Tetragonal InGa2N2Sb from first principles

InGa2N2Sb was modelled from InGa2As2Sb (I-4m2; itself made from GaAs by substitution) by replacing As by N.

VASP relaxed the cell in PBEsol, with PBE PAW potentials (N, Ga_d, In_d, Sb), a 520 eV cutoff, Gaussian smearing of 0.1 eV. A copy was also relaxed with the machine-learned potential PET-OMat-S.

Computing times, on virtual CPUs of a shared server
Method | k-points | One run
PBEsol (VASP) | 9×9×9 | 2.2 min on 1 CPU
HSE06 (VASP) | 5×5×5 | 12 min on 16 CPUs
PET-OMat-S | n/a | under 1 s on 1 CPU
One run is the wall time to compute the 6-atom cell from scratch, at fixed geometry with those k-points, plus any analysis of its bands, orbitals and charges, which differs between methods.

The density of states is a broadened average over interpolated bands, and can be 20% or more from the value at the Fermi level itself.

data_InGa2N2Sb
_symmetry_space_group_name_H-M 'I-4m2'
_symmetry_Int_Tables_number 119
_cell_length_a 3.563
_cell_length_b 3.563
_cell_length_c 16.692
_cell_angle_alpha 90
_cell_angle_beta 90
_cell_angle_gamma 90
loop_
_atom_site_label
_atom_site_fract_x
_atom_site_fract_y
_atom_site_fract_z
Ga1 0 0 0.1332
N1 0 0.5 0.0765
In1 0 0 0.5
Sb1 0.5 0 0.25

At 0 K, PET-OMat-S finds no imaginary vibration in a supercell of 24 atoms. In PBEsol it is unstable against its elements.

Property | Method and value
Formation energy (eV/atom) | PBEsol gives 0.058, PET-OMat-S gives 0.089
Volume per atom (Å³) | PBEsol gives 17.66, PET-OMat-S gives 18.45
Bulk modulus (GPa) | PET-OMat-S gives 82
Density of states at E_F (states/eV per atom) | PBEsol gives 0.27

It has no band gap in PBEsol.